Crystal record: LuScPBi (P21/m)

LuScPBi was derived from Lu2PBi (R-3m; itself made from ScP by substitution) by making a 2 + 2 superlattice of Lu and Sc (10-10) planes (on the ordered crystal's own axes).

How was it computed?
VASP relaxed the cell in PBEsol, with PBE PAW potentials (P, Sc_sv, Lu, Bi_d), a 500 eV cutoff, Gaussian smearing of 0.1 eV. A copy was also relaxed with the machine-learned potential PET-OMat-S.

Computing times, on virtual CPUs of a shared server
Method | k-points | One run
PBEsol (VASP) | 8×4×3 | 3.9 min on 16 CPUs
PET-OMat-S | n/a | under 1 s on 1 CPU
One run is the wall time to compute the 16-atom cell from scratch, at fixed geometry with those k-points, plus any analysis of its bands, orbitals and charges, which differs between methods.

The density of states is a broadened average over interpolated bands, and can be 20% or more from the value at the Fermi level itself. The formation energy's elemental references include orthorhombic P.

What does the calculation predict?
Property | PBEsol | PET-OMat-S
Formation energy (eV/atom) | −1.121 | −1.074
Volume per atom (Å³) | 22.90 | 23.88
Bulk modulus (GPa) | n/a | 71
Density of states within 0.4 eV of E_F (states/eV per atom) | 0.45 | n/a

It has no band gap in PBEsol, and the states at the Fermi level are mainly Sc d and Bi p. Local-orbital PBE in the program CP2K has no result, as it failed a test of convergence.

What is known of its stability?
At 0 K, PET-OMat-S finds no imaginary vibration in a supercell of 32 atoms.

Where are the atoms?
The crystal is monoclinic (P21/m). Its primitive cell in fractional coordinates:
a, b, c = 3.906, 8.254, 11.412 Å; α, β, γ = 95.13°, 90°, 90°
P 0 0.9998 0.5028
P 0 0.4997 0.9977
P 0.5 0.2503 0.7523
P 0.5 0.7502 0.2472
Sc 0 0.5345 0.2294
Sc 0.5 0.2837 0.9853
Sc 0 0.4663 0.7647
Sc 0.5 0.2155 0.5206
Lu 0 0.0213 0.7405
Lu 0.5 0.7708 0.4838
Lu 0 0.9792 0.2662
Lu 0.5 0.7287 0.0095
Bi 0 0.0155 0.0048
Bi 0 0.4837 0.4952
Bi 0.5 0.2663 0.2548
Bi 0.5 0.7345 0.7452